Relaxed structures: Ga5As4Sb

Biaxial strain was applied to Ga5As4Sb in the (10-10) plane. Positive strain is tensile. Indices refer to the conventional cell of the ordered crystal (R3m). On the cubic axes of the simpler crystal in which As and Sb aren't told apart, (10-10) is of the type {211}. The atoms and the rest of the lattice relaxed, so that the only stress is the imposed one.

Ga5As4Sb (R3m), -1% biaxial strain in the (10-10) plane, relaxed in PBE (VASP):
{"group": "Cm", "cell": {"a": 7.204, "b": 4.092, "c": 16.898, "beta": 98.44}, "sites": [["As", "2a", 0.1482, 0.5, 0.9431], ["As", "2a", 0.2499, 0, 0.7479], ["As", "2a", 0.3515, 0.5, 0.5526], ["As", "2a", 0.4533, 0, 0.3574], ["Ga", "2a", 0.0979, 0.5, 0.7949], ["Ga", "2a", 0.1996, 0, 0.5997], ["Ga", "2a", 0.3012, 0.5, 0.4045], ["Ga", "2a", 0.4019, 0, 0.2101], ["Ga", "2a", 0.4962, 0.5, 0.9903], ["Sb", "2a", 0.0503, 0, 0.1496]]}

Ga5As4Sb (R3m), -2% biaxial strain in the (10-10) plane, relaxed in PBE (VASP):
{"group": "Cm", "cell": {"a": 7.25, "b": 4.051, "c": 16.745, "beta": 98.85}, "sites": [["As", "2a", 0.1486, 0.5, 0.9433], ["As", "2a", 0.2506, 0, 0.7482], ["As", "2a", 0.3525, 0.5, 0.5531], ["As", "2a", 0.4545, 0, 0.3579], ["Ga", "2a", 0.0972, 0.5, 0.7944], ["Ga", "2a", 0.1992, 0, 0.5995], ["Ga", "2a", 0.3012, 0.5, 0.4045], ["Ga", "2a", 0.4004, 0, 0.2101], ["Ga", "2a", 0.4953, 0.5, 0.9897], ["Sb", "2a", 0.0506, 0, 0.1495]]}

Ga5As4Sb (R3m), -3% biaxial strain in the (10-10) plane, relaxed in PBE (VASP):
{"group": "Cm", "cell": {"a": 7.297, "b": 4.01, "c": 16.593, "beta": 99.26}, "sites": [["As", "2a", 0.149, 0.5, 0.9435], ["As", "2a", 0.2512, 0, 0.7485], ["As", "2a", 0.3535, 0.5, 0.5535], ["As", "2a", 0.4555, 0, 0.3583], ["Ga", "2a", 0.0965, 0.5, 0.7941], ["Ga", "2a", 0.1988, 0, 0.5992], ["Ga", "2a", 0.3008, 0.5, 0.4042], ["Ga", "2a", 0.3993, 0, 0.2099], ["Ga", "2a", 0.4944, 0.5, 0.9893], ["Sb", "2a", 0.051, 0, 0.1496]]}

Ga5As4Sb (R3m), -3% biaxial strain in the (10-10) plane, other dimensions held, relaxed in PBE (VASP):
{"group": "Cm", "cell": {"a": 7.16, "b": 4.01, "c": 16.551, "beta": 98.29}, "sites": [["As", "2a", 0.0446, 0.5, 0.6419], ["As", "2a", 0.1469, 0, 0.4468], ["As", "2a", 0.2492, 0.5, 0.2518], ["As", "2a", 0.3521, 0, 0.0568], ["Ga", "2a", 0.0061, 0, 0.0105], ["Ga", "2a", 0.0994, 0.5, 0.7897], ["Ga", "2a", 0.1986, 0, 0.5955], ["Ga", "2a", 0.3009, 0.5, 0.4005], ["Ga", "2a", 0.4033, 0, 0.2057], ["Sb", "2a", 0.4487, 0.5, 0.8509]]}
